Relaxed structures: NiPS3

One point defect at a time was put into NiPS3: S vacancy (site 1 of 2); S vacancy (site 2 of 2); C interstitial. The perfect cell has 30 atoms. Its lattice was held, and the atoms relaxed.

NiPS3 (C2/m), spin-polarized, relaxed in rVV10:
{"group": "C2/m", "cell": {"a": 5.873, "b": 10.174, "c": 6.623, "beta": 107.11}, "sites": [["Ni", "4g", 0, 0.3329, 0], ["P", "4i", 0.0585, 0, 0.174], ["S", "4i", 0.237, 0.5, 0.2422], ["S", "8j", 0.2473, 0.3282, 0.757]]}

A neutral S vacancy (site 1 of 2) in NiPS3 (C2/m), 30-atom cell, spin-polarized, relaxed in rVV10:
29
Lattice="0.9887 -5.0869 6.33 0.9887 5.0869 6.33 -7.8207 0 6.3317" pbc="T T T"
P 0.072 0.113 1.385
S 0.045 0.057 4.714
S -0.005 -3.329 4.891
S -5.802 0.021 4.892
S 0.029 3.419 4.888
P -1.973 -0.032 5.177
Ni 0.974 1.702 6.349
Ni -1.935 3.374 6.339
P -1.949 -0.009 7.39
S -0.918 -1.758 7.813
S -3.984 0.011 7.807
S -3.948 3.261 7.822
S -0.945 1.729 7.854
S -1.904 -3.331 11.022
S -4.918 -1.768 11.113
S -1.881 -0.018 11.114
S -4.931 1.735 11.107
S -1.986 3.312 11.101
P -3.9 0.004 11.537
Ni -3.742 -3.322 12.478
Ni -6.852 -1.537 12.487
Ni -0.958 1.659 12.701
Ni -3.934 3.368 12.698
P -3.914 -0.033 13.741
S -5.941 -0.108 14.165
S -0.081 -0.069 14.185
S -2.909 1.709 14.201
S -5.86 3.268 14.198
P -5.81 0.063 18.163

A neutral S vacancy (site 2 of 2) in NiPS3 (C2/m), 30-atom cell, spin-polarized, relaxed in rVV10:
29
Lattice="0.9887 -5.0869 6.33 0.9887 5.0869 6.33 -7.8207 0 6.3317" pbc="T T T"
P -0.037 0 1.15
S -0.022 -3.317 4.848
S -5.821 0 4.824
S -0.022 3.317 4.848
P -1.823 0 4.927
Ni -4.886 -1.686 6.324
Ni -4.886 1.686 6.323
P -1.867 0 7.145
S -0.918 -1.737 7.767
S -3.867 0 7.763
S -0.918 1.737 7.767
S -3.889 -3.327 7.879
S -3.889 3.327 7.879
S -6.786 -1.69 7.984
S -6.786 1.69 7.984
S -2.053 -3.334 11.122
S -1.923 0 11.112
S -2.053 3.334 11.122
S -5.014 -1.721 11.172
S -5.015 1.721 11.172
P -3.933 0 11.582
Ni -0.997 -1.723 12.618
Ni -0.997 1.723 12.618
Ni -6.698 -1.8 12.851
Ni -6.697 1.8 12.851
P -3.882 0 13.784
S -5.93 0 14.21
S -0.075 0 14.207
P -5.86 0 17.929

A neutral C interstitial in NiPS3 (C2/m), 30-atom cell, spin-polarized, relaxed in rVV10:
31
Lattice="0.9887 -5.0869 6.33 0.9887 5.0869 6.33 -7.8207 0 6.3317" pbc="T T T"
P -0.03 -0.052 1.087
S 0.038 -3.321 4.714
S 0.089 0.008 4.722
S 0.036 3.367 4.697
S -5.738 0.143 4.912
P -1.937 0.032 5.126
Ni -4.829 -1.625 6.22
Ni 0.935 -1.725 6.285
Ni -4.891 1.667 6.417
P -1.951 -0.016 7.345
S -3.755 -3.162 7.649
S -1.004 -1.8 7.775
S -3.966 -0.074 7.822
S -0.945 1.733 7.79
S -3.809 3.031 7.857
S -1.944 3.396 10.953
S -1.964 -3.311 11.054
S -1.867 0.026 11.144
S -4.878 1.773 11.166
S -4.811 -1.614 11.364
P -3.811 0.134 11.868
Ni -0.929 1.772 12.49
Ni -0.993 -1.724 12.608
Ni -6.832 1.666 12.595
C -3.586 0.514 13.651
S -6.253 -0.119 14.132
S -0.082 -0.028 14.115
S -5.828 3.295 14.148
S -5.889 -3.398 14.235
P -4.277 -0.602 14.839
P -5.838 0.014 17.874
